Relaxed structures: Sc4AgZnGa2

In Sc4AgZnGa2, one Sc atom in 16 (8-fold site) was replaced by Ti, La or Ta. All runs used one cell of 32 atoms, in which the atoms and the lattice relaxed.

Sc4AgZnGa2 (R-3m), relaxed in r2SCAN:
{"group": "R-3m", "cell": {"a": 4.751, "c": 23.271}, "sites": [["Ag", "3a", 0, 0, 0], ["Ga", "6c", 0, 0, 0.2509], ["Sc", "6c", 0, 0, 0.1264], ["Sc", "6c", 0, 0, 0.3765], ["Zn", "3b", 0, 0, 0.5]]}

Sc4AgZnGa2 (R-3m), relaxed in PBEsol:
{"group": "R-3m", "cell": {"a": 4.709, "c": 23.062}, "sites": [["Ag", "3a", 0, 0, 0], ["Ga", "6c", 0, 0, 0.2507], ["Sc", "6c", 0, 0, 0.1265], ["Sc", "6c", 0, 0, 0.3766], ["Zn", "3b", 0, 0, 0.5]]}

Sc4AgZnGa2 (R-3m), relaxed in r2SCAN+D3(BJ):
{"group": "R-3m", "cell": {"a": 4.719, "c": 23.113}, "sites": [["Ag", "3a", 0, 0, 0], ["Ga", "6c", 0, 0, 0.2509], ["Sc", "6c", 0, 0, 0.1265], ["Sc", "6c", 0, 0, 0.3766], ["Zn", "3b", 0, 0, 0.5]]}

Ti substituting for Sc (8-fold site) in Sc4AgZnGa2 (R-3m), 1 in 16, spin-polarized, relaxed in r2SCAN:
{"group": "R3m", "cell": {"a": 9.478, "c": 23.173}, "sites": [["Ag", "3a", 0, 0, 0.5013], ["Ag", "9b", 0.0067, 0.5033, 0.5002], ["Ga", "3a", 0, 0, 0.2487], ["Ga", "3a", 0, 0, 0.7511], ["Ga", "9b", 0.0034, 0.5017, 0.7508], ["Ga", "9b", 0.0035, 0.5018, 0.249], ["Sc", "3a", 0, 0, 0.3737], ["Sc", "3a", 0, 0, 0.6268], ["Sc", "3a", 0, 0, 0.8782], ["Sc", "9b", 0.0004, 0.5002, 0.6262], ["Sc", "9b", 0.0007, 0.5004, 0.1231], ["Sc", "9b", 0.0061, 0.503, 0.8746], ["Sc", "9b", 0.1687, 0.3374, 0.7081], ["Ti", "3a", 0, 0, 0.1245], ["Zn", "3a", 0, 0, 0.0022], ["Zn", "9b", 0.1678, 0.3355, 0.3324]]}

Ti substituting for Sc (8-fold site) in Sc4AgZnGa2 (R-3m), 1 in 16, spin-polarized, relaxed in PBEsol:
{"group": "R3m", "cell": {"a": 9.392, "c": 22.955}, "sites": [["Ag", "3a", 0, 0, 0.4986], ["Ag", "9b", 0.1683, 0.3367, 0.8334], ["Ga", "3a", 0, 0, 0.2461], ["Ga", "3a", 0, 0, 0.7502], ["Ga", "9b", 0.0005, 0.5002, 0.2496], ["Ga", "9b", 0.0046, 0.5023, 0.7517], ["Sc", "3a", 0, 0, 0.3727], ["Sc", "3a", 0, 0, 0.6261], ["Sc", "3a", 0, 0, 0.8771], ["Sc", "9b", 0.001, 0.5005, 0.8761], ["Sc", "9b", 0.1671, 0.3342, 0.4568], ["Sc", "9b", 0.1672, 0.3343, 0.96], ["Sc", "9b", 0.1678, 0.3357, 0.7075], ["Ti", "3a", 0, 0, 0.1225], ["Zn", "3a", 0, 0, 0.0017], ["Zn", "9b", 0.1675, 0.335, 0.3332]]}

Ti substituting for Sc (8-fold site) in Sc4AgZnGa2 (R-3m), 1 in 16, spin-polarized, relaxed in r2SCAN+D3(BJ):
{"group": "R3m", "cell": {"a": 9.414, "c": 23.016}, "sites": [["Ag", "3a", 0, 0, 0.5014], ["Ag", "9b", 0.0067, 0.5033, 0.5001], ["Ga", "3a", 0, 0, 0.2489], ["Ga", "3a", 0, 0, 0.7513], ["Ga", "9b", 0.0036, 0.5018, 0.7507], ["Ga", "9b", 0.0037, 0.5018, 0.249], ["Sc", "3a", 0, 0, 0.3738], ["Sc", "3a", 0, 0, 0.6269], ["Sc", "3a", 0, 0, 0.8784], ["Sc", "9b", 0.0005, 0.5003, 0.6263], ["Sc", "9b", 0.0009, 0.5005, 0.123], ["Sc", "9b", 0.0061, 0.503, 0.8747], ["Sc", "9b", 0.1685, 0.337, 0.708], ["Ti", "3a", 0, 0, 0.1246], ["Zn", "3a", 0, 0, 0.0024], ["Zn", "9b", 0.1677, 0.3353, 0.3324]]}

La substituting for Sc (8-fold site) in Sc4AgZnGa2 (R-3m), 1 in 16, relaxed in r2SCAN:
{"group": "R3m", "cell": {"a": 9.582, "c": 23.527}, "sites": [["Ag", "3a", 0, 0, 0.5024], ["Ag", "9b", 0.0231, 0.5115, 0.5015], ["Ga", "3a", 0, 0, 0.2558], ["Ga", "3a", 0, 0, 0.7528], ["Ga", "9b", 0.1671, 0.3343, 0.5814], ["Ga", "9b", 0.1727, 0.3455, 0.0814], ["La", "3a", 0, 0, 0.1249], ["Sc", "3a", 0, 0, 0.375], ["Sc", "3a", 0, 0, 0.6273], ["Sc", "3a", 0, 0, 0.8771], ["Sc", "9b", 0.0017, 0.5009, 0.6262], ["Sc", "9b", 0.0031, 0.5015, 0.1229], ["Sc", "9b", 0.0055, 0.5027, 0.3721], ["Sc", "9b", 0.1675, 0.335, 0.2107], ["Zn", "3a", 0, 0, 0.9956], ["Zn", "9b", 0.0053, 0.5026, 0.0001]]}

La substituting for Sc (8-fold site) in Sc4AgZnGa2 (R-3m), 1 in 16, relaxed in PBEsol:
{"group": "R3m", "cell": {"a": 9.489, "c": 23.313}, "sites": [["Ag", "3a", 0, 0, 0.5046], ["Ag", "9b", 0.0258, 0.5129, 0.5002], ["Ga", "3a", 0, 0, 0.2573], ["Ga", "3a", 0, 0, 0.7537], ["Ga", "9b", 0.0014, 0.5007, 0.2481], ["Ga", "9b", 0.1715, 0.343, 0.0807], ["La", "3a", 0, 0, 0.1266], ["Sc", "3a", 0, 0, 0.3762], ["Sc", "3a", 0, 0, 0.6283], ["Sc", "3a", 0, 0, 0.8784], ["Sc", "9b", 0.0004, 0.5002, 0.8768], ["Sc", "9b", 0.0026, 0.5013, 0.6257], ["Sc", "9b", 0.0045, 0.5022, 0.1227], ["Sc", "9b", 0.0054, 0.5027, 0.3719], ["Zn", "3a", 0, 0, 0.9972], ["Zn", "9b", 0.0068, 0.5034, 0.9998]]}

La substituting for Sc (8-fold site) in Sc4AgZnGa2 (R-3m), 1 in 16, relaxed in r2SCAN+D3(BJ):
{"group": "R3m", "cell": {"a": 9.515, "c": 23.37}, "sites": [["Ag", "3a", 0, 0, 0.4968], ["Ag", "9b", 0.1785, 0.3571, 0.8322], ["Ga", "3a", 0, 0, 0.2469], ["Ga", "3a", 0, 0, 0.7438], ["Ga", "9b", 0.0001, 0.5001, 0.7519], ["Ga", "9b", 0.0114, 0.5057, 0.2521], ["La", "3a", 0, 0, 0.8746], ["Sc", "3a", 0, 0, 0.1225], ["Sc", "3a", 0, 0, 0.3724], ["Sc", "3a", 0, 0, 0.6247], ["Sc", "9b", 0.0009, 0.5005, 0.1228], ["Sc", "9b", 0.1677, 0.3354, 0.7072], ["Sc", "9b", 0.1685, 0.337, 0.2105], ["Sc", "9b", 0.1694, 0.3388, 0.9613], ["Zn", "3a", 0, 0, 0.004], ["Zn", "9b", 0.1695, 0.339, 0.3333]]}

Ta substituting for Sc (8-fold site) in Sc4AgZnGa2 (R-3m), 1 in 16, relaxed in r2SCAN:
{"group": "R3m", "cell": {"a": 9.476, "c": 23.107}, "sites": [["Ag", "3a", 0, 0, 0.4981], ["Ag", "9b", 0.0048, 0.5024, 0.501], ["Ga", "3a", 0, 0, 0.245], ["Ga", "3a", 0, 0, 0.7509], ["Ga", "9b", 0.0013, 0.5006, 0.2494], ["Ga", "9b", 0.005, 0.5025, 0.7519], ["Sc", "3a", 0, 0, 0.3723], ["Sc", "3a", 0, 0, 0.6262], ["Sc", "3a", 0, 0, 0.8782], ["Sc", "9b", 0.0033, 0.5017, 0.8752], ["Sc", "9b", 0.1669, 0.3338, 0.4566], ["Sc", "9b", 0.1673, 0.3345, 0.9599], ["Sc", "9b", 0.1681, 0.3362, 0.708], ["Ta", "3a", 0, 0, 0.1224], ["Zn", "3a", 0, 0, 0.0022], ["Zn", "9b", 0.1675, 0.3351, 0.3329]]}

Ta substituting for Sc (8-fold site) in Sc4AgZnGa2 (R-3m), 1 in 16, relaxed in PBEsol:
{"group": "R3m", "cell": {"a": 9.393, "c": 22.91}, "sites": [["Ag", "3a", 0, 0, 0.498], ["Ag", "9b", 0.0035, 0.5017, 0.501], ["Ga", "3a", 0, 0, 0.2451], ["Ga", "3a", 0, 0, 0.7507], ["Ga", "9b", 0.0006, 0.5003, 0.2496], ["Ga", "9b", 0.0047, 0.5024, 0.7519], ["Sc", "3a", 0, 0, 0.3721], ["Sc", "3a", 0, 0, 0.6262], ["Sc", "3a", 0, 0, 0.878], ["Sc", "9b", 0.0024, 0.5012, 0.8755], ["Sc", "9b", 0.1669, 0.3339, 0.4566], ["Sc", "9b", 0.1674, 0.3348, 0.9601], ["Sc", "9b", 0.1679, 0.3358, 0.7078], ["Ta", "3a", 0, 0, 0.1222], ["Zn", "3a", 0, 0, 0.0017], ["Zn", "9b", 0.1676, 0.3352, 0.333]]}

Ta substituting for Sc (8-fold site) in Sc4AgZnGa2 (R-3m), 1 in 16, relaxed in r2SCAN+D3(BJ):
{"group": "R3m", "cell": {"a": 9.413, "c": 22.952}, "sites": [["Ag", "3a", 0, 0, 0.4982], ["Ag", "9b", 0.0053, 0.5026, 0.5011], ["Ga", "3a", 0, 0, 0.2452], ["Ga", "3a", 0, 0, 0.7509], ["Ga", "9b", 0.0012, 0.5006, 0.2494], ["Ga", "9b", 0.0047, 0.5024, 0.7519], ["Sc", "3a", 0, 0, 0.3722], ["Sc", "3a", 0, 0, 0.6263], ["Sc", "3a", 0, 0, 0.8782], ["Sc", "9b", 0.0032, 0.5016, 0.8753], ["Sc", "9b", 0.1669, 0.3337, 0.4565], ["Sc", "9b", 0.1673, 0.3345, 0.96], ["Sc", "9b", 0.168, 0.336, 0.7079], ["Ta", "3a", 0, 0, 0.1224], ["Zn", "3a", 0, 0, 0.0021], ["Zn", "9b", 0.1675, 0.3351, 0.3329]]}
